Computed properties of CeNiAlSn3 (Cmcm)

CeNiAlSn3 was modelled from CeNiAl4 (Cmcm) by replacing 75% of the Al by Si in an ordered pattern, then replacing Si by Sn.

Our DFT code relaxed the cell in PBEsol, with our DFT code's soft PAW datasets, plane waves to 420 eV, Gaussian smearing of 0.1 eV. That geometry also served for MS1 (VASP). A copy was also relaxed with the hybrid HSE06 (our DFT code) and the machine-learned potential MACE-MPA-0.

Computing times, on virtual CPUs of a shared AMD EPYC server
Method | k-points | One run
PBEsol (our DFT code) | 8×5×8 | 61 s on 2 CPUs
MS1 (VASP) | 8×5×8 | not given
r2SCAN (our DFT code) | 8×5×8 | 1.7 min on 2 CPUs
HSE06 (our DFT code) | 8×5×8 | 12 min on 16 CPUs
MACE-MPA-0 | n/a | under 1 s on 1 CPU
One run is the wall time to compute the 12-atom cell from scratch, at fixed geometry with those k-points, plus any analysis of its bands, orbitals and charges, which differs between methods.

The properties listed below are for a state with no moment on Ni. HSE06 tends to make a metal's bands too wide and its moments too large, so a GGA is often nearer to measurement. MS1 is a meta-GGA “made simple”, with one fitted parameter. The density of states is a broadened average over interpolated bands, and can be 20% or more from the value at the Fermi level itself.

Orthorhombic, Cmcm (No. 63), with a = 4.281 Å, b = 17.666 Å, c = 6.706 Å
Sn 4a (0, 0, 0), 8f (0, 0.1860, 0.529)
Al 4c (0, 0.4244, 1/4)
Ni 4c (0, 0.2922, 1/4)
Ce 4c (0, 0.6008, 1/4)

At 0 K, MACE-MPA-0 finds no imaginary vibration in a supercell of 48 atoms.

Formation energy (eV/atom): PBEsol gives −0.426, HSE06 gives −0.415, MACE-MPA-0 gives −0.390
Volume per atom (Å³): PBEsol gives 21.13, HSE06 gives 21.58, MACE-MPA-0 gives 22.15
Bulk modulus (GPa): MACE-MPA-0 gives 67
Density of states within 0.4 eV of E_F (states/eV per atom): PBEsol gives 1.38, HSE06 gives 0.49, MS1 gives 1.01

It has no band gap in PBEsol, and the states at the Fermi level are mainly Ce f. It has none in HSE06 either.